Crystal record: WSi2Ru (Fm-3m)

This crystal was modelled from WMo2Ru (Fm-3m; itself made from Nb2WRu by substitution) by replacing Mo by Si.

How was it computed?
PBEsol: plane-wave DFT (VASP), gave the structure
PET-OMAD-S: machine-learned potential, relaxed for itself
PBE: plane-wave DFT (GPAW), relaxed for itself

Computing times, on virtual CPUs of a shared server
Method | k-points | One run
PBEsol (VASP) | 10×10×10 | not given
PBE (GPAW) | 10×10×10 | 73 s on 2 CPUs
r2SCAN (VASP) | 10×10×10 | not given
PET-OMAD-S | n/a | under 1 s on 1 CPU
One run is the wall time to compute the 4-atom cell from scratch, at fixed geometry with those k-points, plus any analysis of its bands, orbitals and charges, which differs between methods.

A machine-learned potential finds that this structure, once disturbed, distorts and gains at least 69 meV per atom. The density of states is a broadened average over interpolated bands, and can be 20% or more from the value at the Fermi level itself. The Fermi velocity is from interpolated bands, which at times puts it 10 to 20% too low.

Where are the atoms?
{"space_group": "Fm-3m (No. 225)", "abc_angstrom": [5.947, 5.947, 5.947], "angles": [90, 90, 90], "sites": [["Si", "8c", 0.25, 0.25, 0.25], ["Ru", "4b", 0, 0, 0.5], ["W", "4a", 0, 0, 0]]}

What does the calculation predict?
Property | PBEsol | PET-OMAD-S | PBE
Formation energy (eV/atom) | −0.232 | −0.269 | −0.135
Volume per atom (Å³) | 13.15 | 13.18 | 13.56
Bulk modulus (GPa) | 254 | 241 | 233
Density of states at E_F (states/eV per atom) | 0.83 | n/a | 0.89
Shear modulus (GPa) | 70 | 68 | 58
Debye temperature from elasticity (K) | 364 | 356 | 331
Highest phonon at Γ (cm⁻¹) | 322 | 319 | 308
Mean Fermi velocity (10⁵ m/s) | 4.7 | n/a | 4.5

It has no band gap in PBEsol, and the states at the Fermi level are mainly W d and Ru d.

What is known of its stability?
At 0 K, PBEsol finds no imaginary vibration at the zone centre.